Relaxed structures from a DFT study of Rh on Ga's site in GaAs (F-43m)

They can include metastable forms and reference structures, such as a clean host or a free molecule. Learned potentials proposed many of the starting structures, and made any amorphous part.

A periodic cell (As27Ga26Rh, net moment 2 μB), relaxed in DD-RSH-CAM:
54
Lattice="-8.502 0 8.502 0 8.502 8.502 -8.502 8.502 0" pbc="T T T"
Ga -5.667 5.662 0.019
Ga -2.795 0.028 2.796
Ga -5.661 2.822 2.84
Ga -8.484 5.658 2.841
As -7.074 7.096 4.241
As -9.903 9.926 4.244
As -4.252 4.252 4.25
Ga -5.709 0.027 5.704
Ga -8.522 2.836 5.689
Ga -2.845 2.821 5.659
Ga -11.335 5.678 5.67
Ga -5.667 5.678 5.666
Ga -0.023 5.659 5.659
Ga -8.496 8.499 5.663
As -7.084 4.256 7.082
As -9.916 7.092 7.088
As -4.24 7.097 7.071
As -12.763 9.924 7.101
As -7.079 9.919 7.081
As -9.926 12.732 7.077
Ga -11.31 2.833 8.483
Ga -5.688 2.84 8.516
Ga -8.502 5.668 8.502
Ga -2.835 5.664 8.477
Ga -11.343 8.499 8.508
Ga -5.661 8.499 8.496
Ga -8.502 11.327 8.502
Rh -8.491 16.957 8.512
As -9.922 4.256 9.921
As -12.766 7.097 9.931
As -7.086 7.092 9.917
As -15.628 9.892 9.887
As -9.924 9.919 9.924
As -4.241 9.926 9.903
As -7.079 12.735 9.926
As -12.753 12.76 9.922
As -9.863 15.555 9.869
Ga -8.487 2.844 11.321
Ga -11.34 5.678 11.335
Ga -5.666 5.681 11.335
Ga -14.186 8.546 11.323
Ga -8.508 8.499 11.341
Ga -11.34 11.338 11.344
As -9.932 7.096 12.761
As -12.749 9.919 12.756
As -7.101 9.927 12.761
As -15.579 12.76 12.752
As -9.922 12.758 12.759
As -12.75 15.613 12.755
Ga -11.314 8.547 14.189
Ga -14.161 11.338 14.166
As -9.866 9.879 15.632
As -12.747 12.757 15.587
As -15.644 15.554 15.635

A periodic cell (As27Ga26Rh, charge -2), relaxed in DD-RSH-CAM:
54
Lattice="-8.502 0 8.502 0 8.502 8.502 -8.502 8.502 0" pbc="T T T"
As -4.253 4.246 4.25
As -7.078 7.076 4.228
As -9.897 9.926 4.219
Ga -8.494 8.496 5.647
Ga -5.672 5.678 5.682
Ga -11.356 11.29 5.659
Ga -8.491 14.161 5.69
As -7.084 4.235 7.087
As -9.923 7.093 7.086
As -4.21 7.08 7.08
As -12.803 9.92 7.108
As -7.07 9.917 7.077
As -9.938 12.718 7.065
Rh -8.49 0.065 8.51
Ga -8.502 5.658 8.502
Ga -11.368 8.495 8.509
Ga -5.636 8.496 8.494
Ga -8.503 11.329 8.502
Ga -11.28 14.18 8.524
Ga -5.725 14.18 8.472
Ga -14.21 11.333 8.586
As -9.735 15.584 9.775
As -9.919 4.236 9.918
As -12.797 7.081 9.921
As -7.08 7.094 9.919
As -15.622 9.886 9.922
As -9.934 9.916 9.928
As -4.202 9.921 9.897
As -7.069 12.724 9.935
As -12.744 12.782 9.919
Ga -11.221 16.97 11.234
Ga -11.337 5.678 11.318
Ga -14.202 8.566 11.319
Ga -16.93 11.349 11.319
Ga -5.653 11.293 11.341
Ga -8.52 14.164 11.31
Ga -8.51 8.496 11.357
Ga -11.358 11.345 11.358
Ga -14.143 14.193 11.353
As -9.928 7.076 12.773
As -12.749 9.898 12.756
As -7.105 9.926 12.785
As -15.57 12.782 12.757
As -9.928 12.777 12.755
As -12.749 15.669 12.756
Ga -11.299 8.568 14.192
Ga -14.142 11.345 14.153
Ga -8.579 11.339 14.195
Ga -11.359 14.186 14.155
Ga -14.285 16.968 14.271
As -9.873 9.872 15.601
As -12.755 12.777 15.593
As -15.774 15.58 15.725
Ga -11.291 11.326 16.919

A periodic cell (As27Ga26Rh, charge -1, net moment 3 μB), relaxed in DD-RSH-CAM:
54
Lattice="-8.502 0 8.502 0 8.502 8.502 -8.502 8.502 0" pbc="T T T"
As -7.084 7.094 4.236
As -9.92 9.928 4.243
As -4.251 4.262 4.25
Ga -2.83 2.842 5.671
Ga -5.673 5.684 5.67
Ga -8.503 8.505 5.659
As -7.08 4.245 7.079
As -9.918 7.084 7.085
As -4.238 7.094 7.082
As -12.759 9.928 7.084
As -7.083 9.924 7.084
As -9.919 12.772 7.085
Ga -8.502 5.654 8.502
Ga -11.344 8.505 8.501
Ga -5.66 8.505 8.503
Ga -14.193 11.318 8.524
Ga -8.502 11.35 8.502
Ga -11.331 14.184 8.524
Rh -8.495 16.947 8.508
As -9.924 4.245 9.925
As -12.766 7.094 9.921
As -7.085 7.084 9.919
As -15.621 9.892 9.884
As -9.919 9.924 9.921
As -4.243 9.929 9.92
As -12.759 12.745 9.91
As -7.085 12.774 9.919
As -9.922 15.595 9.921
Ga -11.333 5.684 11.332
Ga -14.189 8.547 11.316
Ga -8.501 8.505 11.346
Ga -16.979 11.318 11.312
Ga -11.343 11.341 11.347
Ga -5.674 11.344 11.331
Ga -14.17 14.158 11.336
Ga -8.53 14.183 11.331
Ga -11.332 16.994 11.331
As -15.596 12.745 12.747
As -9.921 7.094 12.768
As -12.75 9.911 12.756
As -7.084 9.929 12.762
As -9.907 12.744 12.762
As -12.752 15.585 12.754
Ga -11.312 8.547 14.194
Ga -14.16 11.341 14.162
Ga -8.53 11.313 14.198
Ga -16.979 14.184 14.175
Ga -11.335 14.156 14.17
Ga -14.174 16.995 14.174
As -9.877 9.884 15.63
As -12.743 12.743 15.599
As -15.583 15.594 15.584
Ga -11.309 11.314 16.978
Ga -14.174 14.183 16.978

A periodic cell (As27Ga26Rh, charge -1, net moment 3 μB), relaxed in HSE06:
54
Lattice="-8.502 0 8.502 0 8.502 8.502 -8.502 8.502 0" pbc="T T T"
Ga -5.674 2.846 2.829
As -7.087 7.093 4.241
As -9.923 9.923 4.248
As -4.251 4.262 4.251
Ga -2.83 2.846 5.671
Ga -5.673 5.682 5.669
Ga -8.503 8.505 5.662
As -7.083 4.25 7.084
As -9.918 7.088 7.086
As -4.243 7.092 7.086
As -12.754 9.923 7.081
As -7.085 9.923 7.085
As -9.916 12.77 7.087
Ga -8.502 5.664 8.502
Ga -11.341 8.505 8.501
Ga -5.663 8.505 8.502
Ga -14.188 11.32 8.518
Ga -8.502 11.347 8.502
Ga -11.333 14.18 8.523
Rh -8.496 16.958 8.507
As -9.919 4.25 9.921
As -12.761 7.093 9.917
As -7.084 7.088 9.92
As -15.618 9.893 9.887
As -9.918 9.923 9.92
As -4.25 9.923 9.924
As -12.763 12.746 9.917
As -7.088 12.771 9.916
As -9.915 15.593 9.916
Ga -11.334 5.682 11.333
Ga -14.185 8.541 11.32
Ga -8.501 8.504 11.342
Ga -16.985 11.319 11.317
Ga -11.34 11.34 11.343
Ga -14.171 14.165 11.335
Ga -8.527 14.179 11.334
Ga -11.331 16.993 11.33
As -15.589 12.746 12.743
As -9.917 7.092 12.763
As -12.75 9.919 12.756
As -7.08 9.923 12.756
As -9.914 12.744 12.766
As -12.752 15.584 12.754
Ga -11.316 8.54 14.19
Ga -14.163 11.34 14.165
Ga -8.522 11.315 14.192
Ga -16.981 14.18 14.173
Ga -11.334 14.162 14.171
Ga -14.175 16.993 14.175
As -9.88 9.887 15.626
As -12.739 12.743 15.592
As -15.589 15.593 15.591
Ga -11.315 11.315 16.986
Ga -14.172 14.179 16.981
